Relaxed structures: Ag5Sn

In Ag5Sn, one Ag atom in 20 (next to 10 Ag and 2 Sn) was replaced by Mg, Cu or Pb. All runs used one cell of 24 atoms, in which the atoms and the lattice relaxed.

Mg substituting for Ag (next to 10 Ag and 2 Sn) in Ag5Sn (R32), 1 in 20, relaxed in r2SCAN:
24
Lattice="2.9323 -5.1274 -4.8584 -2.9323 -5.1274 4.8584 -5.9352 0 -4.7675" pbc="T T T"
Ag -2.989 -6.809 -7.206
Sn -4.494 -4.24 -7.143
Ag -4.468 -7.692 -4.784
Ag -2.96 -5.11 -4.796
Ag -0.032 -5.09 -4.821
Ag -1.516 -2.558 -4.809
Ag -4.483 -2.533 -4.777
Ag -4.452 -9.382 -2.375
Ag -1.483 -9.382 -2.392
Sn -2.968 -6.826 -2.384
Ag -0.01 -6.823 -2.421
Ag -4.437 -4.259 -2.377
Ag -1.498 -4.259 -2.391
Sn -2.968 -1.686 -2.384
Ag -5.926 -6.823 -2.346
Ag -1.467 -7.692 0.017
Ag 0 -5.164 0
Ag -2.975 -5.11 0.028
Ag -4.42 -2.558 0.041
Ag -1.452 -2.533 0.01
Mg 0 -0.024 0
Ag -5.903 -5.09 0.053
Ag -2.946 -6.809 2.439
Sn -1.441 -4.24 2.375

Mg substituting for Ag (next to 10 Ag and 2 Sn) in Ag5Sn (R32), 1 in 20, relaxed in PBEsol:
24
Lattice="2.8978 -5.0664 -4.8041 -2.8978 -5.0664 4.8041 -5.864 0 -4.7133" pbc="T T T"
Ag -2.957 -6.725 -7.112
Sn -4.447 -4.186 -7.051
Ag -0.034 -5.027 -4.761
Ag -1.494 -2.529 -4.754
Ag -4.418 -7.597 -4.734
Ag -2.921 -5.048 -4.74
Ag -4.425 -2.507 -4.716
Ag -4.4 -9.271 -2.357
Ag -1.464 -9.271 -2.356
Sn -2.932 -6.748 -2.357
Ag -0.01 -6.742 -2.406
Ag -4.381 -4.208 -2.359
Ag -1.483 -4.208 -2.354
Sn -2.932 -1.662 -2.357
Ag -5.854 -6.742 -2.308
Ag -1.446 -7.597 0.02
Ag 0 -5.105 0
Ag -5.83 -5.027 0.048
Ag -2.943 -5.048 0.026
Ag -4.37 -2.529 0.041
Ag -1.439 -2.507 0.002
Mg 0 -0.031 0
Sn -1.417 -4.186 2.337
Ag -2.907 -6.725 2.399

Mg substituting for Ag (next to 10 Ag and 2 Sn) in Ag5Sn (R32), 1 in 20, relaxed in HSE06:
24
Lattice="2.9542 -5.1578 -4.8894 -2.9542 -5.1578 4.8894 -5.9673 0 -4.7905" pbc="T T T"
Ag -3.002 -6.848 -7.251
Sn -4.517 -4.261 -7.177
Ag -4.487 -7.741 -4.808
Ag -2.98 -5.143 -4.824
Ag -0.023 -5.121 -4.845
Ag -1.523 -2.568 -4.836
Ag -4.504 -2.549 -4.799
Ag -4.476 -9.439 -2.38
Ag -1.491 -9.439 -2.41
Ag -5.961 -6.864 -2.362
Sn -2.984 -6.868 -2.395
Ag -0.006 -6.864 -2.429
Ag -4.461 -4.286 -2.382
Ag -1.506 -4.286 -2.408
Sn -2.984 -1.697 -2.395
Ag -1.481 -7.741 0.018
Ag 0 -5.187 0
Ag -2.987 -5.143 0.034
Ag -4.444 -2.568 0.045
Ag -1.464 -2.549 0.009
Mg 0 -0.024 0
Ag -5.945 -5.121 0.055
Sn -1.451 -4.261 2.387
Ag -2.965 -6.848 2.46

Cu substituting for Ag (next to 10 Ag and 2 Sn) in Ag5Sn (R32), 1 in 20, relaxed in r2SCAN:
24
Lattice="2.8971 -5.0825 -4.8163 -2.8971 -5.0825 4.8163 -5.9474 0 -4.7768" pbc="T T T"
Sn -4.454 -4.24 -7.256
Ag -4.503 -7.624 -4.779
Ag -1.529 -7.621 -4.792
Ag -2.994 -5.057 -4.805
Ag -0.032 -5.062 -4.816
Ag -4.505 -2.476 -4.8
Ag -4.454 -9.323 -2.412
Ag -1.493 -9.323 -2.365
Ag -5.918 -6.754 -2.379
Sn -2.974 -6.763 -2.388
Ag -0.03 -6.754 -2.397
Ag -4.461 -4.221 -2.382
Ag -1.486 -4.221 -2.395
Ag -5.923 -1.677 -2.41
Sn -2.974 -1.705 -2.388
Ag -0.024 -1.677 -2.366
Cu 0 -10.152 0
Ag -4.418 -7.621 0.015
Ag -1.445 -7.624 0.002
Ag -5.916 -5.062 0.04
Ag -2.954 -5.057 0.028
Ag 0 -5.055 0
Ag -1.442 -2.476 0.023
Sn -1.494 -4.24 2.479

Cu substituting for Ag (next to 10 Ag and 2 Sn) in Ag5Sn (R32), 1 in 20, relaxed in PBEsol:
24
Lattice="2.8679 -5.0222 -4.7667 -2.8679 -5.0222 4.7667 -5.8689 0 -4.7164" pbc="T T T"
Sn -4.402 -4.185 -7.152
Ag -2.984 -6.677 -7.125
Ag -0.033 -4.998 -4.756
Ag -4.445 -7.532 -4.725
Ag -1.505 -7.535 -4.738
Ag -2.947 -4.994 -4.745
Ag -4.446 -2.443 -4.735
Ag -4.4 -9.213 -2.394
Sn -2.934 -6.687 -2.358
Ag -0.029 -6.679 -2.383
Ag -4.399 -4.169 -2.364
Ag -1.47 -4.169 -2.352
Sn -2.934 -1.676 -2.358
Ag -1.469 -9.213 -2.322
Ag -5.84 -6.679 -2.333
Ag -4.364 -7.535 0.022
Ag -1.424 -7.532 0.008
Ag -5.835 -4.998 0.04
Ag -2.922 -4.994 0.028
Ag 0 -5.002 0
Ag -1.423 -2.443 0.019
Cu 0 0 0
Ag -2.885 -6.677 2.409
Sn -1.467 -4.185 2.435

Cu substituting for Ag (next to 10 Ag and 2 Sn) in Ag5Sn (R32), 1 in 20, relaxed in HSE06:
24
Lattice="2.9149 -5.1152 -4.8496 -2.9149 -5.1152 4.8496 -5.9709 0 -4.802" pbc="T T T"
Sn -4.473 -4.261 -7.287
Ag -4.514 -7.676 -4.807
Ag -1.532 -7.664 -4.821
Ag -3.006 -5.094 -4.83
Ag -0.021 -5.098 -4.844
Ag -4.513 -2.503 -4.824
Ag -4.472 -9.381 -2.413
Ag -1.499 -9.381 -2.389
Ag -5.943 -6.797 -2.395
Sn -2.985 -6.808 -2.401
Ag -0.028 -6.797 -2.407
Ag -4.478 -4.246 -2.387
Ag -1.493 -4.246 -2.415
Ag -5.95 -1.683 -2.424
Sn -2.985 -1.712 -2.401
Ag -0.021 -1.683 -2.378
Cu 0 -10.212 0
Ag -4.439 -7.664 0.019
Ag -1.457 -7.676 0.005
Ag -5.95 -5.098 0.042
Ag -2.965 -5.094 0.028
Ag 0 -5.087 0
Ag -1.458 -2.503 0.022
Sn -1.498 -4.261 2.485

Pb substituting for Ag (next to 10 Ag and 2 Sn) in Ag5Sn (R32), 1 in 20, relaxed in r2SCAN:
24
Lattice="2.9583 -5.1857 -4.8813 -2.9583 -5.1857 4.8813 -6.0002 0 -4.7977" pbc="T T T"
Ag -3.023 -6.917 -7.148
Ag -1.478 -7.75 -4.834
Ag -4.484 -7.745 -4.779
Ag -3.007 -5.167 -4.809
Ag -0.111 -5.129 -4.839
Ag -4.504 -2.638 -4.737
Ag -1.514 -9.452 -2.473
Sn -7.385 -4.253 -2.499
Ag -6.029 -6.908 -2.355
Sn -3 -6.895 -2.399
Ag 0.029 -6.908 -2.443
Ag -4.467 -4.325 -2.365
Ag -1.533 -4.325 -2.433
Sn -3 -1.678 -2.399
Ag -4.486 -9.452 -2.325
Sn 1.384 -4.253 -2.299
Ag -1.497 -2.638 -0.061
Ag -4.522 -7.75 0.036
Ag -1.517 -7.745 -0.019
Ag 0 -5.271 0
Ag -2.993 -5.167 0.011
Ag -5.889 -5.129 0.041
Pb 0 -0.04 0
Ag -2.977 -6.917 2.35

Pb substituting for Ag (next to 10 Ag and 2 Sn) in Ag5Sn (R32), 1 in 20, relaxed in PBEsol:
24
Lattice="2.926 -5.1208 -4.8211 -2.926 -5.1208 4.8211 -5.9244 0 -4.7323" pbc="T T T"
Ag -2.982 -6.822 -7.058
Ag -1.46 -7.659 -4.775
Ag -0.103 -5.067 -4.774
Ag -4.428 -7.648 -4.72
Ag -2.964 -5.101 -4.748
Ag -4.45 -2.602 -4.679
Sn -7.292 -4.2 -2.458
Ag -1.496 -9.336 -2.428
Sn -2.962 -6.808 -2.366
Ag 0.026 -6.824 -2.421
Ag -1.513 -4.269 -2.388
Sn -2.962 -1.66 -2.366
Ag -4.428 -9.336 -2.304
Ag -5.95 -6.824 -2.312
Ag -4.412 -4.269 -2.345
Sn 1.367 -4.2 -2.274
Ag -1.475 -2.602 -0.053
Ag -4.464 -7.659 0.043
Ag -1.496 -7.648 -0.013
Ag 0 -5.206 0
Ag -5.821 -5.067 0.041
Ag -2.96 -5.101 0.015
Pb 0 -0.043 0
Ag -2.942 -6.822 2.326

Pb substituting for Ag (next to 10 Ag and 2 Sn) in Ag5Sn (R32), 1 in 20, relaxed in HSE06:
24
Lattice="2.9726 -5.2121 -4.9037 -2.9726 -5.2121 4.9037 -6.0364 0 -4.8242" pbc="T T T"
Ag -3.048 -6.946 -7.201
Ag -1.492 -7.786 -4.862
Ag -0.1 -5.162 -4.868
Ag -4.508 -7.795 -4.808
Ag -3.031 -5.196 -4.835
Ag -4.533 -2.643 -4.766
Ag -1.522 -9.506 -2.482
Ag 0.025 -6.942 -2.45
Sn -7.429 -4.27 -2.512
Ag -6.061 -6.942 -2.374
Sn -3.018 -6.932 -2.412
Ag -4.496 -4.349 -2.378
Ag -1.54 -4.349 -2.446
Sn -3.018 -1.699 -2.412
Ag -4.515 -9.506 -2.342
Sn 1.392 -4.27 -2.312
Ag -1.504 -2.643 -0.058
Ag -4.544 -7.786 0.038
Ag -1.528 -7.795 -0.017
Ag 0 -5.29 0
Ag -5.936 -5.162 0.044
Ag -3.006 -5.196 0.011
Pb 0 -0.031 0
Ag -2.989 -6.946 2.377
